Cubic TaW3C4 from first principles

This crystal was derived from TaC (Fm-3m) by replacing 75% of the Ta by W in an ordered pattern.

How was it computed?
PBEsol: plane-wave DFT, gave the structure
PET-OMAD-S: machine-learned potential, relaxed for itself

Computing times, on virtual CPUs of a shared Intel Xeon (Granite Rapids) server
Method | k-points | One run
PBEsol | 8×8×8 | 29 s on 1 CPU
r2SCAN | 8×8×8 | 22 s on 1 CPU
PET-OMAD-S | n/a | under 1 s on 1 CPU
One run is the wall time to compute the 8-atom cell from scratch, at fixed geometry with those k-points, plus any analysis of its bands, orbitals and charges, which differs between methods.

A machine-learned potential finds that this structure, once disturbed, distorts and gains at least 19 meV per atom. The density of states is a broadened average over interpolated bands, and can be 20% or more from the value at the Fermi level itself. The formation energy's elemental references include diamond-cubic C.

What does the calculation predict?
Property | PBEsol | PET-OMAD-S
Formation energy (eV/atom) | −0.030 | −0.005
Volume per atom (Å³) | 10.41 | 10.44
Bulk modulus (GPa) | 380 | 352
Density of states within 0.4 eV of E_F (states/eV per atom) | 0.45 | n/a
Shear modulus (GPa) | 171 | 137

It has no band gap in PBEsol, and the states at the Fermi level are mainly W d.

What is known of its stability?
At 0 K, PBEsol finds it unstable, with imaginary vibration at the zone centre (down to 84i cm⁻¹).

Where are the atoms?
Cubic, Pm-3m (No. 221), with a = 4.367 Å
C 3c (0, 1/2, 1/2), 1a (0, 0, 0)
W 3d (0, 0, 1/2)
Ta 1b (1/2, 1/2, 1/2)